Relaxed structures: CuSiO3

In CuSiO3, one Cu atom in 6 was replaced by Co, Ni or Sn. All runs used one cell of 30 atoms, in which the atoms and the lattice relaxed.

CuSiO3 (P21/m), spin-polarized, not the ground state, relaxed in r2SCAN+rVV10 (VASP):
{"group": "P2_1/m", "cell": {"a": 2.835, "b": 8.549, "c": 4.608, "beta": 90.07}, "sites": [["Cu", "2a", 0, 0, 0], ["O", "2e", 0.0011, 0.75, 0.6052], ["O", "4f", 0.4996, 0.0932, 0.7806], ["Si", "2e", 0.4992, 0.25, 0.5842]]}

CuSiO3 (P21/m), spin-polarized, not the ground state, relaxed in rev-vdW-DF2 (VASP):
{"group": "P2_1/m", "cell": {"a": 2.858, "b": 8.608, "c": 4.723, "beta": 90.01}, "sites": [["Cu", "2a", 0, 0, 0], ["O", "2e", 0.0002, 0.25, 0.5934], ["O", "4f", 0.5, 0.5921, 0.7834], ["Si", "2e", 0.4999, 0.75, 0.592]]}

Co substituting for Cu in CuSiO3 (P21/m), 1 in 6, spin-polarized, not the ground state, relaxed in rev-vdW-DF2 (VASP) (doubtful):
{"group": "P-1", "cell": {"a": 5.549, "b": 7.431, "c": 8.593, "alpha": 89.22, "beta": 89.08, "gamma": 81.3}, "sites": [["Co", "1a", 0, 0, 0], ["Cu", "1b", 0, 0, 0.5], ["Cu", "2i", 0.3334, 0.6664, 0.5009], ["Cu", "2i", 0.334, 0.668, 0.0011], ["O", "2i", 0.0212, 0.7724, 0.0932], ["O", "2i", 0.025, 0.7624, 0.4072], ["O", "2i", 0.0592, 0.5275, 0.75], ["O", "2i", 0.2769, 0.137, 0.2519], ["O", "2i", 0.3035, 0.9024, 0.598], ["O", "2i", 0.3062, 0.9125, 0.9134], ["O", "2i", 0.3541, 0.4274, 0.0907], ["O", "2i", 0.3557, 0.4286, 0.4082], ["O", "2i", 0.3956, 0.1977, 0.7458], ["Si", "2i", 0.1058, 0.3003, 0.7467], ["Si", "2i", 0.2301, 0.3654, 0.2522], ["Si", "2i", 0.4359, 0.9697, 0.7495]]}

Ni substituting for Cu in CuSiO3 (P21/m), 1 in 6, spin-polarized, not the ground state, relaxed in r2SCAN+rVV10 (VASP) (doubtful: the run may have ended in a false, metastable or unconverged electronic or spin state):
{"group": "P-1", "cell": {"a": 5.432, "b": 7.321, "c": 8.523, "alpha": 88.93, "beta": 88.56, "gamma": 81.97}, "sites": [["Cu", "1b", 0, 0, 0.5], ["Cu", "2i", 0.3305, 0.667, 0.9983], ["Cu", "2i", 0.336, 0.6679, 0.4978], ["Ni", "1a", 0, 0, 0], ["O", "2i", 0.0126, 0.7637, 0.0871], ["O", "2i", 0.0281, 0.764, 0.4021], ["O", "2i", 0.0666, 0.5315, 0.7458], ["O", "2i", 0.2701, 0.1343, 0.2578], ["O", "2i", 0.3078, 0.9044, 0.5941], ["O", "2i", 0.3078, 0.9107, 0.9092], ["O", "2i", 0.353, 0.4278, 0.4101], ["O", "2i", 0.3559, 0.428, 0.0951], ["O", "2i", 0.4016, 0.2003, 0.7426], ["Si", "2i", 0.1086, 0.3023, 0.7486], ["Si", "2i", 0.2251, 0.3629, 0.2551], ["Si", "2i", 0.4397, 0.9711, 0.7467]]}

Ni substituting for Cu in CuSiO3 (P21/m), 1 in 6, spin-polarized, not the ground state, relaxed in rev-vdW-DF2 (VASP):
{"group": "P-1", "cell": {"a": 5.524, "b": 7.415, "c": 8.61, "alpha": 89.08, "beta": 88.8, "gamma": 81.42}, "sites": [["Cu", "1b", 0, 0, 0.5], ["Cu", "2i", 0.3313, 0.6669, 0.9987], ["Cu", "2i", 0.336, 0.6678, 0.4978], ["Ni", "1a", 0, 0, 0], ["O", "2i", 0.0126, 0.7641, 0.0836], ["O", "2i", 0.0333, 0.7665, 0.3992], ["O", "2i", 0.0599, 0.528, 0.7475], ["O", "2i", 0.2764, 0.1372, 0.2551], ["O", "2i", 0.3049, 0.9095, 0.9102], ["O", "2i", 0.3058, 0.9032, 0.5943], ["O", "2i", 0.3525, 0.4273, 0.4122], ["O", "2i", 0.3596, 0.43, 0.0959], ["O", "2i", 0.3946, 0.1971, 0.7444], ["Si", "2i", 0.1038, 0.2999, 0.7505], ["Si", "2i", 0.2296, 0.3652, 0.2548], ["Si", "2i", 0.435, 0.9689, 0.7477]]}

Sn substituting for Cu in CuSiO3 (P21/m), 1 in 6, spin-polarized, not the ground state, relaxed in r2SCAN+rVV10 (VASP):
{"group": "P-1", "cell": {"a": 5.327, "b": 7.259, "c": 9.104, "alpha": 85.68, "beta": 84.02, "gamma": 85.0}, "sites": [["Cu", "1b", 0, 0, 0.5], ["Cu", "2i", 0.3391, 0.6454, 0.0061], ["Cu", "2i", 0.342, 0.6606, 0.5047], ["O", "2i", 0.0194, 0.7566, 0.9129], ["O", "2i", 0.0409, 0.7681, 0.6177], ["O", "2i", 0.0724, 0.5364, 0.2181], ["O", "2i", 0.2505, 0.1203, 0.7995], ["O", "2i", 0.3061, 0.9029, 0.0969], ["O", "2i", 0.3236, 0.9025, 0.3916], ["O", "2i", 0.3238, 0.404, 0.5913], ["O", "2i", 0.3773, 0.436, 0.881], ["O", "2i", 0.4017, 0.2043, 0.2178], ["Si", "2i", 0.1081, 0.3066, 0.2312], ["Si", "2i", 0.2229, 0.363, 0.7613], ["Si", "2i", 0.4428, 0.975, 0.233], ["Sn", "1a", 0, 0, 0]]}

Sn substituting for Cu in CuSiO3 (P21/m), 1 in 6, spin-polarized, not the ground state, relaxed in rev-vdW-DF2 (VASP):
{"group": "P-1", "cell": {"a": 5.396, "b": 7.356, "c": 9.215, "alpha": 85.42, "beta": 83.72, "gamma": 84.68}, "sites": [["Cu", "1b", 0, 0, 0.5], ["Cu", "2i", 0.3397, 0.6479, 0.0045], ["Cu", "2i", 0.34, 0.6613, 0.5034], ["O", "2i", 0.0262, 0.7593, 0.9107], ["O", "2i", 0.0406, 0.7684, 0.6158], ["O", "2i", 0.0674, 0.5325, 0.2162], ["O", "2i", 0.2548, 0.1234, 0.8009], ["O", "2i", 0.3044, 0.9004, 0.0963], ["O", "2i", 0.3215, 0.9011, 0.3908], ["O", "2i", 0.3311, 0.4083, 0.5953], ["O", "2i", 0.3764, 0.4353, 0.8863], ["O", "2i", 0.3963, 0.201, 0.2158], ["Si", "2i", 0.1039, 0.3038, 0.2313], ["Si", "2i", 0.227, 0.3658, 0.7643], ["Si", "2i", 0.4394, 0.9725, 0.2319], ["Sn", "1a", 0, 0, 0]]}
